Crystal record: Mn3Co3In2N2 (Pmmm)

Mn3Co3In2N2 was built from Mn3Co3Ga2N2 (Pmmm; itself made from Fe3NiN by substitution) by replacing Ga by In.

The geometry is from PBEsol (Quantum ESPRESSO, 50 Ry cutoff) under symmetry constraints. Values from the machine-learned potential MACE-MPA-0 follow a separate relaxation.

Computing times, on virtual CPUs of a shared server
Method | k-points | One run
PBEsol (Quantum ESPRESSO) | 8×8×4 | 3.8 min on 16 CPUs
MACE-MPA-0 | n/a | under 1 s on 1 CPU
One run is the wall time to compute the 10-atom cell from scratch, at fixed geometry with those k-points, plus any analysis of its bands, orbitals and charges, which differs between methods.

The density of states is a broadened average over interpolated bands, and can be 20% or more from the value at the Fermi level itself. The formation energy's elemental references include antiferromagnetic fcc Mn. The spins were started parallel, and another order may lie lower.

Formation energy (eV/atom): PBEsol gives −0.183, MACE-MPA-0 gives −0.180
Spin moment per atom (μB): PBEsol gives 0.65
Volume per atom (Å³): PBEsol gives 11.11, MACE-MPA-0 gives 11.90
Bulk modulus (GPa): MACE-MPA-0 gives 147
Density of states at E_F (states/eV per atom): PBEsol gives 0.98

It has no band gap in PBEsol, and the states at the Fermi level are mainly Co d and Mn d.

At 0 K, MACE-MPA-0 finds no imaginary vibration in a supercell of 40 atoms.

data_Mn3Co3In2N2
_symmetry_space_group_name_H-M 'Pmmm'
_symmetry_Int_Tables_number 47
_cell_length_a 3.761
_cell_length_b 3.879
_cell_length_c 7.612
_cell_angle_alpha 90
_cell_angle_beta 90
_cell_angle_gamma 90
loop_
_atom_site_label
_atom_site_fract_x
_atom_site_fract_y
_atom_site_fract_z
N1 0.5 0.5 0.2504
Mn1 0.5 0.5 0
Mn2 0 0.5 0.2474
Co1 0.5 0 0.2512
Co2 0.5 0.5 0.5
In1 0 0 0
In2 0 0 0.5